Ca3NdMn2O8 (P4mm)

The starting structure is Materials Project mp-1227690.

Method
VASP relaxed the atoms and the lattice in PBE+U, with PBE PAW potentials (O, Ca_pv, Mn_pv, Nd_3), a 520 eV cutoff, Gaussian smearing of 0.05 eV, U = 3.9 eV on Mn d and 6×6×2 k-points along the computed cell's own vectors. r2SCAN was run once at that geometry, with no U, from the same starting spins. The spins are collinear and spin–orbit coupling is left out, so no moment has an orbital part. An atom's moment is the part within a sphere round it, so the atoms' moments needn't add up to the cell's. In a test, such moments on V to Ni lay typically 0.2 to 0.4 μB from measured ordered moments. In a test, a search of spin orders like the one below ended with antiparallel spins for three in four known antiferromagnets, and with parallel ones for seven in eight ferromagnets.

Computing times, on virtual CPUs of a shared Intel Xeon server
Method | k-points | Work | Runs | Total CPU time
PBE+U (VASP) | 6×6×2 | 1 cell of 14 atoms, relaxed | 7 | 3.4 h
r2SCAN (VASP) | 6×6×2 | 1 cell of 14 atoms, fixed geometry | 1 | 17 min
A total includes any relaxation, mostly from another method's geometry, and further runs for band edges, spin states, other properties or references, whose cells and meshes can differ.

The 4f electrons of Nd are frozen in the core, as in Nd³⁺, so no computed moment includes theirs. By Hund's rules the free ion has 3.27 μB, from spin and orbit together, and a crystal's field can lower that. In a metal, r2SCAN tends to overstate moments. The PBE+U formation energy is against the pure elements, each relaxed by the same method but with no U on Mn. It includes the fitted corrections of Wang et al. (2021) that the Materials Project uses: −0.687 eV for each O and −1.668 eV for each Mn. In a test on known compounds, such values lay typically 0.05 eV per atom from measured enthalpies, and over 0.18 in one case of ten. It doesn't show whether the crystal is stable against other compounds.

Structure
The crystal is tetragonal (P4mm). Its 14-atom cell in POSCAR format:
Ca3NdMn2O8
1.0
3.8473 0 0
0 3.8473 0
0 0 11.8676
O Ca Mn Nd
8 3 2 1
Direct
0 0.5 0.001
0.5 0 0.4955
0.5 0 0.001
0 0.5 0.4955
0.5 0.5 0.3316
0 0 0.8355
0 0 0.1674
0.5 0.5 0.667
0.5 0.5 0.8594
0.5 0.5 0.1344
0 0 0.6508
0 0 0.9979
0.5 0.5 0.5059
0 0 0.3569

Spin moments in μB, without the 4f electrons of Nd, in the same order of atoms:
PBE+U: −0.02 −0.01 −0.02 −0.01 −0.04 −0.04 −0.03 −0.03 0.00 0.01 0.00 3.42 3.58 0.01
r2SCAN: 0.03 0.04 0.03 0.04 −0.02 0.00 −0.01 0.02 0.01 0.01 0.00 3.22 3.40 0.01

Results
Property | Method and value
Net spin moment of the 14-atom cell, without the 4f electrons of Nd | PBE+U gives 7.00 μB, r2SCAN gives 7.00 μB
Formation energy | PBE+U gives −2.890 eV/atom
Volume | PBE+U gives 12.55 Å³ per atom

In PBE+U the state given has parallel spins, and no gap or one of under 0.1 eV. Its spins started with sizes of 5 μB on Mn. The crystal was first relaxed from a start with parallel spins, and two other patterns of signs were then tried at that geometry. The first state is the one given. The nearest other had antiparallel spins that cancel, and lay within 1 meV per atom of Mn of it, above or below. So small a difference leaves the true order open. The relaxation kept the symmetry of the atoms and their starting spins. Any distortions of under 0.02 Å were then averaged out.